Relaxed structures: HfTi2N2

Hydrostatic pressure was applied to HfTi2N2. The atoms and the lattice relaxed at each pressure.

HfTi2N2 (Immm), relaxed in LDA (VASP):
{"group": "Immm", "cell": {"a": 3.076, "b": 4.072, "c": 9.451}, "sites": [["Hf", "2a", 0, 0, 0], ["N", "4j", 0, 0.5, 0.3349], ["Ti", "4i", 0, 0, 0.311]]}

HfTi2N2 (Immm), relaxed in vdW-DF3-opt2 (Quantum ESPRESSO):
{"group": "Immm", "cell": {"a": 3.107, "b": 4.112, "c": 9.556}, "sites": [["Hf", "2a", 0, 0, 0], ["N", "4j", 0, 0.5, 0.3345], ["Ti", "4i", 0, 0, 0.312]]}

HfTi2N2 (Immm), relaxed in HISS (our DFT code):
{"group": "Immm", "cell": {"a": 3.108, "b": 4.055, "c": 9.592}, "sites": [["Hf", "2a", 0, 0, 0], ["N", "4j", 0, 0.5, 0.3343], ["Ti", "4i", 0, 0, 0.3091]]}

HfTi2N2 (Immm), at 2.5 GPa, relaxed in r2SCAN (our DFT code):
{"group": "Immm", "cell": {"a": 3.104, "b": 4.095, "c": 9.565}, "sites": [["Hf", "2a", 0, 0, 0], ["N", "4j", 0, 0.5, 0.3347], ["Ti", "4i", 0, 0, 0.3121]]}

HfTi2N2 (Immm), at 2.5 GPa, relaxed in PBEsol (our DFT code):
{"group": "Immm", "cell": {"a": 3.085, "b": 4.08, "c": 9.487}, "sites": [["Hf", "2a", 0, 0, 0], ["N", "4j", 0, 0.5, 0.3341], ["Ti", "4i", 0, 0, 0.3117]]}

HfTi2N2 (Immm), at 2.5 GPa, relaxed in vdW-DF3-opt2 (Quantum ESPRESSO):
{"group": "Immm", "cell": {"a": 3.095, "b": 4.099, "c": 9.512}, "sites": [["Hf", "2a", 0, 0, 0], ["N", "4j", 0, 0.5, 0.3342], ["Ti", "4i", 0, 0, 0.3128]]}

HfTi2N2 (Immm), at 2.5 GPa, relaxed in HSE06 (our DFT code):
{"group": "Immm", "cell": {"a": 3.106, "b": 4.063, "c": 9.56}, "sites": [["Hf", "2a", 0, 0, 0], ["N", "4j", 0, 0.5, 0.334], ["Ti", "4i", 0, 0, 0.3097]]}

HfTi2N2 (Immm), at 2.5 GPa, relaxed in HISS (our DFT code):
{"group": "Immm", "cell": {"a": 3.098, "b": 4.042, "c": 9.549}, "sites": [["Hf", "2a", 0, 0, 0], ["N", "4j", 0, 0.5, 0.334], ["Ti", "4i", 0, 0, 0.3099]]}

HfTi2N2 (Immm), at 5 GPa, relaxed in r2SCAN (our DFT code):
{"group": "Immm", "cell": {"a": 3.093, "b": 4.083, "c": 9.522}, "sites": [["Hf", "2a", 0, 0, 0], ["N", "4j", 0, 0.5, 0.3344], ["Ti", "4i", 0, 0, 0.3129]]}

HfTi2N2 (Immm), at 5 GPa, relaxed in PBEsol (our DFT code):
{"group": "Immm", "cell": {"a": 3.074, "b": 4.069, "c": 9.444}, "sites": [["Hf", "2a", 0, 0, 0], ["N", "4j", 0, 0.5, 0.3338], ["Ti", "4i", 0, 0, 0.3125]]}

HfTi2N2 (Immm), at 5 GPa, relaxed in vdW-DF3-opt2 (Quantum ESPRESSO):
{"group": "Immm", "cell": {"a": 3.084, "b": 4.087, "c": 9.47}, "sites": [["Hf", "2a", 0, 0, 0], ["N", "4j", 0, 0.5, 0.3339], ["Ti", "4i", 0, 0, 0.3136]]}

HfTi2N2 (Immm), at 5 GPa, relaxed in HSE06 (our DFT code):
{"group": "Immm", "cell": {"a": 3.095, "b": 4.052, "c": 9.516}, "sites": [["Hf", "2a", 0, 0, 0], ["N", "4j", 0, 0.5, 0.3337], ["Ti", "4i", 0, 0, 0.3106]]}

HfTi2N2 (Immm), at 5 GPa, relaxed in HISS (our DFT code):
{"group": "Immm", "cell": {"a": 3.087, "b": 4.032, "c": 9.508}, "sites": [["Hf", "2a", 0, 0, 0], ["N", "4j", 0, 0.5, 0.3337], ["Ti", "4i", 0, 0, 0.3108]]}

HfTi2N2 (Immm), at 7.5 GPa, relaxed in r2SCAN (our DFT code):
{"group": "Immm", "cell": {"a": 3.082, "b": 4.072, "c": 9.482}, "sites": [["Hf", "2a", 0, 0, 0], ["N", "4j", 0, 0.5, 0.3341], ["Ti", "4i", 0, 0, 0.3136]]}

HfTi2N2 (Immm), at 7.5 GPa, relaxed in PBEsol (our DFT code):
{"group": "Immm", "cell": {"a": 3.063, "b": 4.057, "c": 9.404}, "sites": [["Hf", "2a", 0, 0, 0], ["N", "4j", 0, 0.5, 0.3335], ["Ti", "4i", 0, 0, 0.3132]]}

HfTi2N2 (Immm), at 7.5 GPa, relaxed in vdW-DF3-opt2 (Quantum ESPRESSO):
{"group": "Immm", "cell": {"a": 3.073, "b": 4.075, "c": 9.429}, "sites": [["Hf", "2a", 0, 0, 0], ["N", "4j", 0, 0.5, 0.3336], ["Ti", "4i", 0, 0, 0.3143]]}

HfTi2N2 (Immm), at 7.5 GPa, relaxed in HSE06 (our DFT code):
{"group": "Immm", "cell": {"a": 3.084, "b": 4.042, "c": 9.475}, "sites": [["Hf", "2a", 0, 0, 0], ["N", "4j", 0, 0.5, 0.3335], ["Ti", "4i", 0, 0, 0.3114]]}

HfTi2N2 (Immm), at 7.5 GPa, relaxed in HISS (our DFT code):
{"group": "Immm", "cell": {"a": 3.076, "b": 4.023, "c": 9.469}, "sites": [["Hf", "2a", 0, 0, 0], ["N", "4j", 0, 0.5, 0.3335], ["Ti", "4i", 0, 0, 0.3115]]}

HfTi2N2 (Immm), at 10 GPa, relaxed in r2SCAN (our DFT code):
{"group": "Immm", "cell": {"a": 3.071, "b": 4.061, "c": 9.444}, "sites": [["Hf", "2a", 0, 0, 0], ["N", "4j", 0, 0.5, 0.3338], ["Ti", "4i", 0, 0, 0.3143]]}

HfTi2N2 (Immm), at 10 GPa, relaxed in PBEsol (our DFT code):
{"group": "Immm", "cell": {"a": 3.053, "b": 4.048, "c": 9.36}, "sites": [["Hf", "2a", 0, 0, 0], ["N", "4j", 0, 0.5, 0.3332], ["Ti", "4i", 0, 0, 0.314]]}

HfTi2N2 (Immm), at 10 GPa, relaxed in LDA (VASP):
{"group": "Immm", "cell": {"a": 3.034, "b": 4.029, "c": 9.299}, "sites": [["Hf", "2a", 0, 0, 0], ["N", "4j", 0, 0.5, 0.3337], ["Ti", "4i", 0, 0, 0.314]]}

HfTi2N2 (Immm), at 10 GPa, relaxed in vdW-DF3-opt2 (Quantum ESPRESSO):
{"group": "Immm", "cell": {"a": 3.062, "b": 4.064, "c": 9.391}, "sites": [["Hf", "2a", 0, 0, 0], ["N", "4j", 0, 0.5, 0.3333], ["Ti", "4i", 0, 0, 0.315]]}

HfTi2N2 (Immm), at 10 GPa, relaxed in HSE06 (our DFT code):
{"group": "Immm", "cell": {"a": 3.072, "b": 4.031, "c": 9.437}, "sites": [["Hf", "2a", 0, 0, 0], ["N", "4j", 0, 0.5, 0.3331], ["Ti", "4i", 0, 0, 0.3124]]}

HfTi2N2 (Immm), at 10 GPa, relaxed in HISS (our DFT code):
{"group": "Immm", "cell": {"a": 3.066, "b": 4.013, "c": 9.432}, "sites": [["Hf", "2a", 0, 0, 0], ["N", "4j", 0, 0.5, 0.3332], ["Ti", "4i", 0, 0, 0.3123]]}
